Computed properties of ZrVCu2Ge4 (P4mm)

The starting structure is a calculated one from the Open Quantum Materials Database.

Method
We optimised the atoms and lattice with plane-wave PBEsol in our DFT code, keeping the symmetry. For comparison we relaxed it with the hybrid HSE06 (our DFT code), the machine-learned potential PET-OMat-S and r2SCAN (our DFT code).

Computing times, on virtual CPUs of a shared AMD EPYC server
Method | k-points | One run
PBEsol (our DFT code) | 10×10×4 | 69 s on 1 CPU
r2SCAN (our DFT code) | 10×10×4 | 54 s on 1 CPU
HSE06 (our DFT code) | 8×8×3 | 74 s on 4 CPUs
HSE12s (our DFT code) | 8×8×3 | 80 s on 4 CPUs
PET-OMat-S | n/a | under 1 s on 1 CPU
PBEsol+DMFT (w2dynamics) | 10×10×4 | not given
One run is the wall time to compute the 8-atom cell from scratch, at fixed geometry with those k-points, plus any analysis of its bands, orbitals and charges, which differs between methods. DMFT's k-points and times are for primitive cells, which can have fewer atoms, and one run covers its bands and all the iterations of its loop.

HSE06 tends to make a metal's bands too wide and its moments too large, so a GGA is often nearer to measurement. The density of states is a broadened average over interpolated bands, and can be 20% or more from the value at the Fermi level itself.

Structure
The crystal is tetragonal (P4mm). Its primitive cell in POSCAR format:
ZrVCu2Ge4
1.0
3.6754 0 0
0 3.6754 0
0 0 8.8253
V Cu Ge Zr
1 2 4 1
Direct
0.5 0.5 0.464
0.5 0 0.7214
0 0.5 0.7214
0 0 0.5398
0.5 0.5 0.9056
0.5 0 0.2469
0 0.5 0.2469
0 0 0.0001

Properties
Property | PBEsol | HSE06 | PET-OMat-S | r2SCAN
Formation energy (eV/atom) | −0.364 | −0.326 | −0.276 | −0.294
Volume per atom (Å³) | 14.90 | 15.15 | 15.44 | 15.21
Bulk modulus (GPa) | 138 | n/a | 121 | 133
Density of states at E_F (states/eV per atom) | 0.29 | 0.15 | n/a | 0.24
Shear modulus (GPa) | 85 | n/a | 62 | 83
Debye temperature from elasticity (K) | 444 | n/a | 381 | 440
Highest phonon at Γ (cm⁻¹) | 266 | n/a | 253 | 259

It has no band gap in PBEsol. It has none in HSE06 or HSE12s either. Local-orbital BLYP in the program SIESTA disagrees on the formation energy, giving −0.110 eV/atom. Dynamical mean-field theory (PBEsol+DMFT in w2dynamics; U = 4.9 eV and J = 0.64 eV on V d) describes the paramagnet at 600 K. Such results depend on U and J. The paramagnet is a Fermi liquid. It has a mass enhancement of 1.2 and no large unscreened d moment.

Stability
At 0 K, PBEsol finds no imaginary vibration at the zone centre.